Computed properties of Sr2Ir2CuSi3 (Amm2)

The starting structure is a calculated one, made by putting other elements into a structure from the Materials Project or the Crystallography Open Database and relaxing it with the learned potential PET-OMat.

The geometry is from r2SCAN (our DFT code, 500 eV cutoff) under symmetry constraints. Single-point runs followed with the hybrid HSE06 (our DFT code). Values from PBEsol (our DFT code) and the machine-learned potential PET-OMat-S follow a separate relaxation.

Computing times, on virtual CPUs of a shared AMD EPYC server
Method | k-points | One run
r2SCAN (our DFT code) | 9×8×8 | 2.3 min on 1 CPU
r2SCAN (VASP) | 9×8×8 | not given
PBEsol (our DFT code) | 9×8×8 | 1.7 min on 1 CPU
r2SCAN+SOC (our DFT code) | 9×8×8 | 3.4 min on 2 CPUs
HSE06 (our DFT code) | 9×8×8 | 76 s on 12 CPUs
PET-OMat-S | n/a | under 1 s on 1 CPU
One run is the wall time to compute the 8-atom cell from scratch, at fixed geometry with those k-points, plus any analysis of its bands, orbitals and charges, which differs between methods.

HSE06 tends to make a metal's bands too wide and its moments too large, so a GGA is often nearer to measurement. The density of states is a broadened average over interpolated bands, and can be 20% or more from the value at the Fermi level itself.

The crystal is orthorhombic, Amm2 (No. 38), with a = 4.157 Å, b = 4.247 Å, c = 17.140 Å. Its sites are Si 2a (0, 0, 0.2196), 2b (1/2, 0, 0.5776), 2b (1/2, 0, 0.4329); Cu 2a (0, 0, 0.3643); Sr 2a (0, 0, 0.9999), 2b (1/2, 0, 0.7980); Ir 2a (0, 0, 0.6489), 2b (1/2, 0, 0.1484).

Formation energy (eV/atom): r2SCAN gives −0.721, PBEsol gives −0.678, PET-OMat-S gives −0.663
Volume per atom (Å³): r2SCAN gives 18.91, PBEsol gives 18.52, PET-OMat-S gives 19.23
Bulk modulus (GPa): PBEsol gives 113, PET-OMat-S gives 99
Density of states at E_F (states/eV per atom): r2SCAN gives 0.42, HSE06 gives 0.33, PBEsol gives 0.48
Shear modulus (GPa): PBEsol gives 64, PET-OMat-S gives 60
Debye temperature from elasticity (K): PBEsol gives 354, PET-OMat-S gives 347
Highest phonon at Γ (cm⁻¹): PBEsol gives 406, PET-OMat-S gives 398

It has no band gap in r2SCAN. It has none in HSE06 either.

At 0 K, PBEsol finds no imaginary vibration at the zone centre.